Relaxed structures from a DFT study of Br on C's site in SiC (F-43m)

They can include metastable forms and reference structures, such as a clean host or a free molecule. Learned potentials proposed many of the starting structures, and made any amorphous part.

A periodic cell (BrC35Si36, charge +3), relaxed in DD-RSH-CAM:
72
Lattice="0 -4.3567 8.7134 8.7134 0 4.3567 -4.3567 8.7134 0" pbc="T T T"
Br 1.09 1.09 1.09
C -1.119 3.302 1.084
Si -2.224 4.396 2.189
Si 0.036 6.493 2.182
Si 2.432 -0.251 2.432
Si -0.252 2.434 2.428
C 1.085 -1.115 3.3
C -1.115 1.092 3.301
C 3.3 1.095 3.295
C 1.092 3.299 3.294
C -1.091 5.445 3.275
C 3.264 5.435 3.261
C 1.091 7.617 3.266
Si 2.15 6.492 4.347
Si 0.004 0.01 4.383
Si 4.401 -0.001 4.393
Si 2.178 2.185 4.377
Si 6.513 2.18 4.361
Si 4.351 4.35 4.352
Si -0.01 4.386 4.401
Si -2.174 6.501 4.401
C 3.275 -1.086 5.447
C 1.083 1.109 5.439
C 3.268 3.269 5.444
C 5.427 5.454 5.44
C 5.457 1.1 5.46
C -1.096 3.271 5.457
C -3.278 5.433 5.456
C 1.096 5.438 5.455
C 3.237 7.599 5.45
Si 0 -2.18 6.513
Si 2.189 0.048 6.498
Si 6.523 0.013 6.536
Si -0.004 2.186 6.544
Si 4.356 2.192 6.537
Si -2.189 4.358 6.523
Si 2.186 4.351 6.543
Si 0.044 6.547 6.507
Si 4.352 6.517 6.535
C 1.085 -1.058 7.591
C 5.457 -1.082 7.621
C -1.09 1.09 7.626
C 3.274 1.095 7.618
C -3.268 3.234 7.598
C 1.087 3.268 7.623
C 5.441 3.274 7.63
C -1.064 5.444 7.594
C 3.267 5.449 7.625
Si 2.428 -1.924 8.46
Si 6.544 -2.172 8.707
Si 0.004 0.024 8.713
Si 4.397 0.038 8.698
Si -2.185 2.153 8.717
Si 2.18 2.181 8.701
Si 0.02 4.359 8.708
Si 4.345 4.357 8.712
Si 6.499 2.196 8.754
C 5.439 -3.26 9.784
C 3.301 -1.063 9.801
C 7.626 -1.087 9.803
C 1.103 1.079 9.792
C 5.454 1.081 9.809
C -1.061 3.236 9.798
C 3.262 3.262 9.797
Si 2.141 4.348 10.846
Si 4.384 -2.18 10.884
Si 2.179 0.014 10.881
Si 6.542 -0.005 10.899
Si 4.341 2.139 10.855
C 7.59 -3.263 11.95
C 5.446 -1.09 11.98
Si 4.103 4.108 12.818

A periodic cell (BrC35Si36, charge +2, net moment 1 μB), relaxed in DD-RSH-CAM:
72
Lattice="0 -4.3567 8.7134 8.7134 0 4.3567 -4.3567 8.7134 0" pbc="T T T"
Br 1.089 1.081 1.089
C -1.125 3.3 1.076
Si -2.222 4.388 2.186
Si 0.028 6.496 2.182
Si -0.259 2.442 2.43
Si 2.452 -0.278 2.453
C 1.075 -1.122 3.3
C -1.118 1.091 3.297
C 3.301 1.098 3.294
C 1.095 3.298 3.291
C -1.094 5.439 3.271
C 3.261 5.432 3.257
C 1.091 7.614 3.262
Si 4.346 4.346 4.347
Si 2.151 6.495 4.341
Si -0.002 0.006 4.372
Si 4.392 -0.008 4.383
Si 2.18 2.188 4.367
Si 6.513 2.181 4.353
Si -0.014 4.377 4.391
Si -2.175 6.504 4.391
C 3.271 -1.09 5.447
C 1.082 1.106 5.432
C 3.265 3.268 5.443
C 1.091 5.437 5.449
C 5.425 5.454 5.437
C 5.455 1.095 5.456
C -1.098 3.268 5.455
C -3.278 5.43 5.455
C 3.232 7.595 5.451
Si -0.006 -2.179 6.513
Si 2.186 0.04 6.499
Si 6.526 0.009 6.536
Si -0.008 2.185 6.541
Si 4.354 2.19 6.534
Si 2.182 4.348 6.54
Si -2.191 4.352 6.526
Si 0.037 6.547 6.509
Si 4.347 6.521 6.535
C 1.076 -1.059 7.584
C 5.456 -1.084 7.616
C -1.094 1.087 7.622
C 3.27 1.095 7.614
C -3.272 3.23 7.593
C 1.083 3.264 7.619
C 5.435 3.272 7.625
C -1.068 5.438 7.589
C 3.264 5.445 7.622
Si 2.428 -1.92 8.447
Si 6.54 -2.173 8.701
Si -0.003 0.017 8.706
Si 4.39 0.032 8.691
Si -2.188 2.158 8.709
Si 2.176 2.179 8.697
Si 6.499 2.197 8.746
Si 0.01 4.354 8.701
Si 4.342 4.353 8.708
C 5.433 -3.263 9.78
C 3.299 -1.064 9.795
C 7.622 -1.089 9.798
C 1.099 1.074 9.791
C 5.449 1.081 9.804
C -1.062 3.231 9.788
C 3.257 3.259 9.791
Si 2.14 4.345 10.846
Si 4.374 -2.178 10.883
Si 2.179 0.005 10.88
Si 6.539 -0.008 10.895
Si 4.337 2.141 10.854
C 7.584 -3.263 11.944
C 5.444 -1.093 11.976
Si 4.089 4.097 12.806

A periodic cell (BrC35Si36, charge +1), relaxed in DD-RSH-CAM:
72
Lattice="0 -4.3567 8.7134 8.7134 0 4.3567 -4.3567 8.7134 0" pbc="T T T"
Br 1.093 1.082 1.096
C -1.125 3.304 1.075
Si -2.215 4.386 2.193
Si 0.027 6.505 2.19
Si -0.267 2.462 2.446
Si 2.483 -0.304 2.486
C 1.071 -1.122 3.307
C -1.116 1.093 3.302
C 3.308 1.107 3.3
C 1.104 3.303 3.297
C -1.091 5.439 3.273
C 3.264 5.433 3.261
C 1.098 7.616 3.265
Si 4.349 4.348 4.349
Si 2.159 6.503 4.343
Si -0.001 0.007 4.37
Si 4.39 -0.011 4.38
Si 2.187 2.195 4.364
Si 6.519 2.187 4.353
Si -0.013 4.374 4.39
Si -2.168 6.513 4.388
C 1.086 1.111 5.433
C 3.27 3.271 5.447
C 5.428 5.459 5.441
C 3.274 -1.088 5.454
C 5.459 1.098 5.46
C -1.095 3.271 5.462
C -3.272 5.433 5.461
C 1.092 5.441 5.452
C 3.234 7.597 5.459
Si -0.004 -2.173 6.52
Si 4.393 -2.16 6.519
Si 2.19 0.038 6.506
Si 6.534 0.01 6.544
Si -0.005 2.19 6.546
Si 4.356 2.195 6.54
Si -2.185 4.35 6.538
Si 2.185 4.351 6.544
Si 4.348 6.53 6.543
C 1.075 -1.055 7.584
C 5.461 -1.081 7.62
C -1.091 1.09 7.624
C 3.271 1.1 7.618
C -3.269 3.229 7.596
C 1.088 3.267 7.622
C 5.436 3.274 7.629
C -1.063 5.438 7.592
C 3.266 5.447 7.625
Si 2.439 -1.907 8.439
Si 6.543 -2.169 8.703
Si -0.003 0.015 8.707
Si 4.389 0.03 8.691
Si -2.182 2.167 8.71
Si 2.179 2.183 8.699
Si 6.506 2.204 8.746
Si 0.007 4.352 8.7
Si 4.345 4.356 8.71
C 5.434 -3.262 9.783
C 3.305 -1.061 9.799
C 7.623 -1.086 9.801
C 1.102 1.075 9.796
C 5.45 1.085 9.806
C -1.056 3.231 9.786
C 3.26 3.262 9.791
Si 4.374 -2.171 10.89
Si 2.186 0.001 10.887
Si 6.543 -0.005 10.901
Si 4.338 2.148 10.863
Si 2.147 4.345 10.855
C 7.585 -3.256 11.945
C 5.447 -1.089 11.979
Si 4.077 4.086 12.796
